Relaxed structures: BeZn3Te4

In BeZn3Te4, one Te atom in 16 (site 3 of 4) was replaced by Cl or Sb. All runs used one cell of 32 atoms, in which the atoms and the lattice relaxed.

Cl substituting for Te (site 3 of 4) in BeZn3Te4 (P3m1), 1 in 16, spin-polarized, relaxed in r2SCAN (VASP):
{"group": "P3m1", "cell": {"a": 8.451, "c": 13.982}, "sites": [["Be", "1a", 0, 0, 0.5051], ["Be", "3d", 0.0002, 0.5001, 0.5004], ["Cl", "1a", 0, 0, 0.6517], ["Te", "1a", 0, 0, 0.1902], ["Te", "1c", "2/3", "1/3", 0.4474], ["Te", "1c", "2/3", "1/3", 0.9358], ["Te", "3d", 0.0003, 0.5002, 0.1907], ["Te", "3d", 0.1661, 0.3322, 0.4487], ["Te", "3d", 0.1663, 0.3326, 0.9321], ["Te", "3d", 0.5008, 0.0017, 0.6765], ["Zn", "1a", 0, 0, 0.0017], ["Zn", "1c", "2/3", "1/3", 0.2582], ["Zn", "1c", "2/3", "1/3", 0.7482], ["Zn", "3d", 0.0024, 0.5012, 0.0018], ["Zn", "3d", 0.1665, 0.3329, 0.2592], ["Zn", "3d", 0.169, 0.3381, 0.7443]]}

Cl substituting for Te (site 3 of 4) in BeZn3Te4 (P3m1), 1 in 16, spin-polarized, relaxed in PBEsol (VASP):
{"group": "P3m1", "cell": {"a": 8.385, "c": 13.86}, "sites": [["Be", "1a", 0, 0, 0.5054], ["Be", "3d", 0.5, 0, 0.4999], ["Cl", "1a", 0, 0, 0.6544], ["Te", "1a", 0, 0, 0.1907], ["Te", "1c", "2/3", "1/3", 0.4478], ["Te", "1c", "2/3", "1/3", 0.9353], ["Te", "3d", 0.0005, 0.5003, 0.1909], ["Te", "3d", 0.1659, 0.3318, 0.4497], ["Te", "3d", 0.1662, 0.3323, 0.9317], ["Te", "3d", 0.5008, 0.0015, 0.6759], ["Zn", "1a", 0, 0, 0.0022], ["Zn", "1c", "2/3", "1/3", 0.2585], ["Zn", "1c", "2/3", "1/3", 0.7474], ["Zn", "3d", 0.0019, 0.501, 0.0016], ["Zn", "3d", 0.1665, 0.3329, 0.2599], ["Zn", "3d", 0.1673, 0.3345, 0.7432]]}

Sb substituting for Te (site 3 of 4) in BeZn3Te4 (P3m1), 1 in 16, relaxed in r2SCAN (VASP):
{"group": "P3m1", "cell": {"a": 8.433, "c": 14.038}, "sites": [["Be", "1a", 0, 0, 0.4996], ["Be", "3d", 0.0011, 0.5005, 0.5009], ["Sb", "1a", 0, 0, 0.6717], ["Te", "1a", 0, 0, 0.1901], ["Te", "1c", "2/3", "1/3", 0.4478], ["Te", "1c", "2/3", "1/3", 0.9312], ["Te", "3d", 0.0027, 0.5013, 0.6767], ["Te", "3d", 0.1671, 0.3343, 0.9337], ["Te", "3d", 0.1674, 0.3347, 0.4457], ["Te", "3d", 0.5007, 0.0013, 0.1891], ["Zn", "1a", 0, 0, 0.0022], ["Zn", "1c", "2/3", "1/3", 0.2597], ["Zn", "1c", "2/3", "1/3", 0.7424], ["Zn", "3d", 0.1619, 0.3238, 0.7462], ["Zn", "3d", 0.1676, 0.3353, 0.2578], ["Zn", "3d", 0.5009, 0.0017, 0.0016]]}

Sb substituting for Te (site 3 of 4) in BeZn3Te4 (P3m1), 1 in 16, relaxed in PBEsol (VASP):
{"group": "P3m1", "cell": {"a": 8.367, "c": 13.936}, "sites": [["Be", "1a", 0, 0, 0.4982], ["Be", "3d", 0.0008, 0.5004, 0.5005], ["Sb", "1a", 0, 0, 0.6706], ["Te", "1a", 0, 0, 0.1902], ["Te", "1c", "2/3", "1/3", 0.4483], ["Te", "1c", "2/3", "1/3", 0.9309], ["Te", "3d", 0.0031, 0.5015, 0.6763], ["Te", "3d", 0.1671, 0.3343, 0.9335], ["Te", "3d", 0.1673, 0.3346, 0.4463], ["Te", "3d", 0.5006, 0.0012, 0.1893], ["Zn", "1a", 0, 0, 0.0024], ["Zn", "1c", "2/3", "1/3", 0.26], ["Zn", "1c", "2/3", "1/3", 0.7422], ["Zn", "3d", 0.1618, 0.3236, 0.7461], ["Zn", "3d", 0.1674, 0.3348, 0.2585], ["Zn", "3d", 0.5008, 0.0016, 0.0019]]}
